Relaxed structures: Nb5Si3

In Nb5Si3, one Si atom in 12 (9-fold site) was replaced by Mg, Cr or Pd. All runs used one cell of 32 atoms, in which the atoms and the lattice relaxed.

Nb5Si3 (Fmmm), relaxed in HSE12s:
{"group": "Fmmm", "cell": {"a": 9.258, "b": 9.26, "c": 11.825}, "sites": [["Nb", "8e", 0.25, 0.25, 0], ["Nb", "16m", 0, 0.1664, 0.3511], ["Nb", "16n", 0.1663, 0, 0.1489], ["Si", "8f", 0.25, 0.25, 0.25], ["Si", "8g", 0.129, 0, 0.5], ["Si", "8h", 0, 0.1289, 0]]}

Mg substituting for Si (9-fold site) in Nb5Si3 (Fmmm), 1 in 12, relaxed in r2SCAN:
{"group": "Cmm2", "cell": {"a": 9.347, "b": 11.893, "c": 9.366}, "sites": [["Mg", "2b", 0, 0.5, 0.8842], ["Nb", "4d", 0.2441, 0, 0.0031], ["Nb", "4d", 0.2497, 0, 0.4988], ["Nb", "4e", 0, 0.1482, 0.5828], ["Nb", "4e", 0, 0.1489, 0.9161], ["Nb", "4e", 0, 0.345, 0.0923], ["Nb", "4e", 0, 0.3518, 0.417], ["Nb", "8f", 0.1664, 0.1491, 0.2504], ["Nb", "8f", 0.1697, 0.3485, 0.7452], ["Si", "2a", 0, 0, 0.1231], ["Si", "2a", 0, 0, 0.3787], ["Si", "2b", 0, 0.5, 0.6219], ["Si", "4c", 0.25, 0.25, 0.4978], ["Si", "4c", 0.25, 0.25, 0.9984], ["Si", "4d", 0.1284, 0.5, 0.2482], ["Si", "4d", 0.1301, 0, 0.7505]]}

Mg substituting for Si (9-fold site) in Nb5Si3 (Fmmm), 1 in 12, relaxed in PBEsol:
{"group": "Cmm2", "cell": {"a": 9.296, "b": 11.81, "c": 9.313}, "sites": [["Mg", "2b", 0, 0.5, 0.885], ["Nb", "4d", 0.2441, 0, 0.003], ["Nb", "4d", 0.2499, 0, 0.4987], ["Nb", "4e", 0, 0.1488, 0.5833], ["Nb", "4e", 0, 0.1493, 0.9155], ["Nb", "4e", 0, 0.3443, 0.093], ["Nb", "4e", 0, 0.3514, 0.4166], ["Nb", "8f", 0.1659, 0.1495, 0.2504], ["Nb", "8f", 0.1693, 0.348, 0.7451], ["Si", "2a", 0, 0, 0.1223], ["Si", "2a", 0, 0, 0.3795], ["Si", "2b", 0, 0.5, 0.6215], ["Si", "4c", 0.25, 0.25, 0.4977], ["Si", "4c", 0.25, 0.25, 0.9984], ["Si", "4d", 0.1291, 0.5, 0.2481], ["Si", "4d", 0.1309, 0, 0.7504]]}

Mg substituting for Si (9-fold site) in Nb5Si3 (Fmmm), 1 in 12, relaxed in r2SCAN+rVV10:
{"group": "Cmm2", "cell": {"a": 9.33, "b": 11.868, "c": 9.348}, "sites": [["Mg", "2b", 0, 0.5, 0.8843], ["Nb", "4d", 0.2443, 0, 0.003], ["Nb", "4d", 0.2498, 0, 0.4988], ["Nb", "4e", 0, 0.1483, 0.5829], ["Nb", "4e", 0, 0.149, 0.9159], ["Nb", "4e", 0, 0.345, 0.0923], ["Nb", "4e", 0, 0.3518, 0.4169], ["Nb", "8f", 0.1663, 0.1491, 0.2504], ["Nb", "8f", 0.1695, 0.3484, 0.7453], ["Si", "2a", 0, 0, 0.1229], ["Si", "2a", 0, 0, 0.3787], ["Si", "2b", 0, 0.5, 0.6219], ["Si", "4c", 0.25, 0.25, 0.4978], ["Si", "4c", 0.25, 0.25, 0.9984], ["Si", "4d", 0.1285, 0.5, 0.2482], ["Si", "4d", 0.1302, 0, 0.7505]]}

Mg substituting for Si (9-fold site) in Nb5Si3 (Fmmm), 1 in 12, relaxed in HSE06:
{"group": "Cmm2", "cell": {"a": 9.304, "b": 11.859, "c": 9.321}, "sites": [["Mg", "2b", 0, 0.5, 0.8843], ["Nb", "4d", 0.2441, 0, 0.0032], ["Nb", "4d", 0.2498, 0, 0.4988], ["Nb", "4e", 0, 0.1483, 0.5829], ["Nb", "4e", 0, 0.1488, 0.9163], ["Nb", "4e", 0, 0.345, 0.092], ["Nb", "4e", 0, 0.3518, 0.417], ["Nb", "8f", 0.1663, 0.1491, 0.2504], ["Nb", "8f", 0.1696, 0.3485, 0.7452], ["Si", "2a", 0, 0, 0.1229], ["Si", "2a", 0, 0, 0.3791], ["Si", "2b", 0, 0.5, 0.622], ["Si", "4c", 0.25, 0.25, 0.4979], ["Si", "4c", 0.25, 0.25, 0.9981], ["Si", "4d", 0.1287, 0.5, 0.2481], ["Si", "4d", 0.1305, 0, 0.7506]]}

Mg substituting for Si (9-fold site) in Nb5Si3 (Fmmm), 1 in 12, relaxed in HSE12s:
{"group": "Cmm2", "cell": {"a": 9.293, "b": 11.841, "c": 9.311}, "sites": [["Mg", "2b", 0, 0.5, 0.8841], ["Nb", "4d", 0.2442, 0, 0.0032], ["Nb", "4d", 0.2498, 0, 0.4988], ["Nb", "4e", 0, 0.1482, 0.5828], ["Nb", "4e", 0, 0.1489, 0.9163], ["Nb", "4e", 0, 0.3451, 0.0921], ["Nb", "4e", 0, 0.3519, 0.4171], ["Nb", "8f", 0.1663, 0.1491, 0.2503], ["Nb", "8f", 0.1696, 0.3485, 0.7452], ["Si", "2a", 0, 0, 0.1229], ["Si", "2a", 0, 0, 0.3789], ["Si", "2b", 0, 0.5, 0.6221], ["Si", "4c", 0.25, 0.25, 0.4978], ["Si", "4c", 0.25, 0.25, 0.9982], ["Si", "4d", 0.1286, 0.5, 0.2481], ["Si", "4d", 0.1304, 0, 0.7506]]}

Cr substituting for Si (9-fold site) in Nb5Si3 (Fmmm), 1 in 12, relaxed in r2SCAN:
{"group": "Cmm2", "cell": {"a": 9.32, "b": 11.936, "c": 9.302}, "sites": [["Cr", "2b", 0, 0.5, 0.9005], ["Nb", "4d", 0.2479, 0, 0.9977], ["Nb", "4d", 0.2496, 0.5, 0.4974], ["Nb", "4e", 0, 0.1485, 0.9136], ["Nb", "4e", 0, 0.1491, 0.5819], ["Nb", "4e", 0, 0.3469, 0.0826], ["Nb", "4e", 0, 0.3528, 0.4195], ["Nb", "8f", 0.1668, 0.3515, 0.7488], ["Nb", "8f", 0.1682, 0.1478, 0.2506], ["Si", "2a", 0, 0, 0.1201], ["Si", "2a", 0, 0, 0.3775], ["Si", "2b", 0, 0.5, 0.6299], ["Si", "4c", 0.25, 0.25, 0.4996], ["Si", "4c", 0.25, 0.25, 0.9991], ["Si", "4d", 0.1276, 0.5, 0.2479], ["Si", "4d", 0.1296, 0, 0.7479]]}

Cr substituting for Si (9-fold site) in Nb5Si3 (Fmmm), 1 in 12, relaxed in PBEsol:
{"group": "Cmm2", "cell": {"a": 9.264, "b": 11.842, "c": 9.257}, "sites": [["Cr", "2b", 0, 0.5, 0.8938], ["Nb", "4d", 0.2488, 0, 0.9987], ["Nb", "4d", 0.2498, 0.5, 0.4975], ["Nb", "4e", 0, 0.1488, 0.9136], ["Nb", "4e", 0, 0.1495, 0.5826], ["Nb", "4e", 0, 0.3477, 0.0827], ["Nb", "4e", 0, 0.3518, 0.4186], ["Nb", "8f", 0.1662, 0.3512, 0.7494], ["Nb", "8f", 0.1673, 0.1486, 0.2509], ["Si", "2a", 0, 0, 0.1195], ["Si", "2a", 0, 0, 0.3784], ["Si", "2b", 0, 0.5, 0.6275], ["Si", "4c", 0.25, 0.25, 0.4996], ["Si", "4c", 0.25, 0.25, 0.9995], ["Si", "4d", 0.1286, 0.5, 0.2485], ["Si", "4d", 0.1302, 0, 0.7485]]}

Cr substituting for Si (9-fold site) in Nb5Si3 (Fmmm), 1 in 12, relaxed in r2SCAN+rVV10:
{"group": "Cmm2", "cell": {"a": 9.303, "b": 11.909, "c": 9.286}, "sites": [["Cr", "2b", 0, 0.5, 0.8998], ["Nb", "4d", 0.2481, 0, 0.9979], ["Nb", "4d", 0.2496, 0.5, 0.4974], ["Nb", "4e", 0, 0.1486, 0.9135], ["Nb", "4e", 0, 0.1492, 0.582], ["Nb", "4e", 0, 0.3469, 0.0829], ["Nb", "4e", 0, 0.3527, 0.4192], ["Nb", "8f", "1/6", 0.3515, 0.7488], ["Nb", "8f", 0.168, 0.148, 0.2506], ["Si", "2a", 0, 0, 0.12], ["Si", "2a", 0, 0, 0.3776], ["Si", "2b", 0, 0.5, 0.6295], ["Si", "4c", 0.25, 0.25, 0.4996], ["Si", "4c", 0.25, 0.25, 0.9992], ["Si", "4d", 0.1277, 0.5, 0.2479], ["Si", "4d", 0.1296, 0, 0.748]]}

Cr substituting for Si (9-fold site) in Nb5Si3 (Fmmm), 1 in 12, relaxed in HSE06:
{"group": "Cmm2", "cell": {"a": 9.282, "b": 11.923, "c": 9.243}, "sites": [["Cr", "2b", 0, 0.5, 0.9119], ["Nb", "4d", 0.2482, 0, 0.9957], ["Nb", "4d", 0.2489, 0.5, 0.4973], ["Nb", "4e", 0, 0.1485, 0.9133], ["Nb", "4e", 0, 0.1493, 0.5813], ["Nb", "4e", 0, 0.344, 0.0843], ["Nb", "4e", 0, 0.3538, 0.4195], ["Nb", "8f", 0.1667, 0.3511, 0.7483], ["Nb", "8f", 0.1689, 0.1474, 0.25], ["Si", "2a", 0, 0, 0.1199], ["Si", "2a", 0, 0, 0.3776], ["Si", "2b", 0, 0.5, 0.6328], ["Si", "4c", 0.25, 0.25, 0.4994], ["Si", "4c", 0.25, 0.25, 0.9985], ["Si", "4d", 0.1274, 0.5, 0.2463], ["Si", "4d", 0.1297, 0, 0.7468]]}

Cr substituting for Si (9-fold site) in Nb5Si3 (Fmmm), 1 in 12, relaxed in HSE12s:
{"group": "Cmm2", "cell": {"a": 9.275, "b": 11.907, "c": 9.233}, "sites": [["Cr", "2b", 0, 0.5, 0.9146], ["Nb", "4d", 0.2481, 0, 0.9954], ["Nb", "4d", 0.2488, 0.5, 0.4973], ["Nb", "4e", 0, 0.1486, 0.9134], ["Nb", "4e", 0, 0.1491, 0.5809], ["Nb", "4e", 0, 0.3434, 0.0859], ["Nb", "4e", 0, 0.3541, 0.4193], ["Nb", "8f", 0.1669, 0.3509, 0.7479], ["Nb", "8f", 0.1688, 0.1474, 0.2498], ["Si", "2a", 0, 0, 0.1202], ["Si", "2a", 0, 0, 0.3774], ["Si", "2b", 0, 0.5, 0.633], ["Si", "4c", 0.25, 0.25, 0.4991], ["Si", "4c", 0.25, 0.25, 0.9983], ["Si", "4d", 0.1273, 0.5, 0.2458], ["Si", "4d", 0.1295, 0, 0.7465]]}

Pd substituting for Si (9-fold site) in Nb5Si3 (Fmmm), 1 in 12, relaxed in r2SCAN:
{"group": "Cmm2", "cell": {"a": 9.322, "b": 11.933, "c": 9.347}, "sites": [["Nb", "4d", 0.2484, 0, 0.0019], ["Nb", "4d", 0.2499, 0, 0.4989], ["Nb", "4e", 0, 0.1481, 0.9171], ["Nb", "4e", 0, 0.1482, 0.5828], ["Nb", "4e", 0, 0.3451, 0.0905], ["Nb", "4e", 0, 0.3524, 0.4193], ["Nb", "8f", 0.1665, 0.1485, 0.25], ["Nb", "8f", 0.1699, 0.3476, 0.7457], ["Pd", "2b", 0, 0.5, 0.8785], ["Si", "2a", 0, 0, 0.1216], ["Si", "2a", 0, 0, 0.378], ["Si", "2b", 0, 0.5, 0.6255], ["Si", "4c", 0.25, 0.25, 0.4975], ["Si", "4c", 0.25, 0.25, 0.9992], ["Si", "4d", 0.1279, 0.5, 0.2489], ["Si", "4d", 0.1303, 0, 0.7506]]}

Pd substituting for Si (9-fold site) in Nb5Si3 (Fmmm), 1 in 12, relaxed in PBEsol:
{"group": "Cmm2", "cell": {"a": 9.268, "b": 11.856, "c": 9.29}, "sites": [["Nb", "4d", 0.2488, 0, 0.0016], ["Nb", "4d", 0.25, 0.5, 0.4989], ["Nb", "4e", 0, 0.1485, 0.9166], ["Nb", "4e", 0, 0.1487, 0.5833], ["Nb", "4e", 0, 0.3447, 0.0908], ["Nb", "4e", 0, 0.3519, 0.4188], ["Nb", "8f", 0.1661, 0.1488, 0.2501], ["Nb", "8f", 0.1692, 0.347, 0.746], ["Pd", "2b", 0, 0.5, 0.8788], ["Si", "2a", 0, 0, 0.1207], ["Si", "2a", 0, 0, 0.3787], ["Si", "2b", 0, 0.5, 0.6248], ["Si", "4c", 0.25, 0.25, 0.4974], ["Si", "4c", 0.25, 0.25, 0.9995], ["Si", "4d", 0.1286, 0.5, 0.2489], ["Si", "4d", 0.1311, 0, 0.7505]]}

Pd substituting for Si (9-fold site) in Nb5Si3 (Fmmm), 1 in 12, relaxed in r2SCAN+rVV10:
{"group": "Cmm2", "cell": {"a": 9.305, "b": 11.907, "c": 9.329}, "sites": [["Nb", "4d", 0.2484, 0, 0.0018], ["Nb", "4d", 0.25, 0, 0.4989], ["Nb", "4e", 0, 0.1482, 0.917], ["Nb", "4e", 0, 0.1484, 0.5829], ["Nb", "4e", 0, 0.3451, 0.0906], ["Nb", "4e", 0, 0.3523, 0.4192], ["Nb", "8f", 0.1664, 0.1486, 0.2501], ["Nb", "8f", 0.1697, 0.3475, 0.7458], ["Pd", "2b", 0, 0.5, 0.8786], ["Si", "2a", 0, 0, 0.1214], ["Si", "2a", 0, 0, 0.378], ["Si", "2b", 0, 0.5, 0.6254], ["Si", "4c", 0.25, 0.25, 0.4975], ["Si", "4c", 0.25, 0.25, 0.9992], ["Si", "4d", 0.128, 0.5, 0.2489], ["Si", "4d", 0.1304, 0, 0.7506]]}

Pd substituting for Si (9-fold site) in Nb5Si3 (Fmmm), 1 in 12, relaxed in HSE06:
{"group": "Cmm2", "cell": {"a": 9.281, "b": 11.896, "c": 9.304}, "sites": [["Nb", "4d", 0.2481, 0, 0.002], ["Nb", "4d", 0.2499, 0, 0.4988], ["Nb", "4e", 0, 0.1481, 0.9172], ["Nb", "4e", 0, 0.1484, 0.5829], ["Nb", "4e", 0, 0.3452, 0.0901], ["Nb", "4e", 0, 0.3525, 0.4196], ["Nb", "8f", 0.1663, 0.1487, 0.25], ["Nb", "8f", 0.1699, 0.3475, 0.7458], ["Pd", "2b", 0, 0.5, 0.8785], ["Si", "2a", 0, 0, 0.1214], ["Si", "2a", 0, 0, 0.3783], ["Si", "2b", 0, 0.5, 0.626], ["Si", "4c", 0.25, 0.25, 0.4976], ["Si", "4c", 0.25, 0.25, 0.999], ["Si", "4d", 0.1281, 0.5, 0.2487], ["Si", "4d", 0.1307, 0, 0.7506]]}

Pd substituting for Si (9-fold site) in Nb5Si3 (Fmmm), 1 in 12, relaxed in HSE12s:
{"group": "Cmm2", "cell": {"a": 9.27, "b": 11.876, "c": 9.295}, "sites": [["Nb", "4d", 0.2481, 0, 0.002], ["Nb", "4d", 0.2499, 0, 0.4988], ["Nb", "4e", 0, 0.1481, 0.9173], ["Nb", "4e", 0, 0.1483, 0.5828], ["Nb", "4e", 0, 0.3451, 0.0903], ["Nb", "4e", 0, 0.3525, 0.4196], ["Nb", "8f", 0.1663, 0.1487, 0.2499], ["Nb", "8f", 0.17, 0.3475, 0.7456], ["Pd", "2b", 0, 0.5, 0.8784], ["Si", "2a", 0, 0, 0.1215], ["Si", "2a", 0, 0, 0.3782], ["Si", "2b", 0, 0.5, 0.6261], ["Si", "4c", 0.25, 0.25, 0.4976], ["Si", "4c", 0.25, 0.25, 0.9989], ["Si", "4d", 0.128, 0.5, 0.2487], ["Si", "4d", 0.1306, 0, 0.7507]]}
